Computed properties of Ti3Mo3CN5 (P3m1)

The starting structure is that of TiN (Fm-3m), with 1/2 of the Ti replaced by Mo and 1/6 of the N replaced by C in one ordered arrangement.

The geometry is from PBE (VASP, 520 eV cutoff) under symmetry constraints. Values from the machine-learned potential MACE-MPA-0 follow a separate relaxation.

Computing times, on virtual CPUs of a shared server
Method | k-points | One run
PBE (VASP) | 11×11×2 | 2.7 min on 2 CPUs
rSCAN (VASP) | 11×11×2 | 4.2 min on 4 CPUs
MACE-MPA-0 | n/a | under 1 s on 1 CPU
One run is the wall time to compute the 12-atom cell from scratch, at fixed geometry with those k-points, plus any analysis of its bands, orbitals and charges, which differs between methods.

A machine-learned potential finds that this structure, once disturbed, distorts and gains at least 43 meV per atom. The formation energy's elemental references include diamond-cubic C. The density of states is a broadened average over interpolated bands, and can be 20% or more from the value at the Fermi level itself.

The crystal is trigonal (P3m1). Its primitive cell in extended XYZ format, in Å:
12
Lattice="2.9903 0 0 -1.4951 2.5897 0 0 0 15.4065" pbc="T T T"
C 1.495 0.863 1.207
N 0 0 3.922
N 0 1.726 6.574
N 1.495 0.863 9.006
N 0 0 11.438
N 0 1.726 14.128
Ti 0 0 0.008
Ti 0 0 7.774
Ti 0 1.726 10.236
Mo 0 1.726 2.409
Mo 1.495 0.863 5.246
Mo 1.495 0.863 12.788

Property | PBE | MACE-MPA-0
Formation energy (eV/atom) | −0.882 | −0.931
Volume per atom (Å³) | 9.94 | 9.97
Density of states within 0.4 eV of E_F (states/eV per atom) | 0.49 | n/a

It has no band gap in PBE, and the states at the Fermi level are mainly Mo d and Ti d.

At 0 K, MACE-MPA-0 finds it unstable, with imaginary vibration at the zone centre (down to 102i cm⁻¹).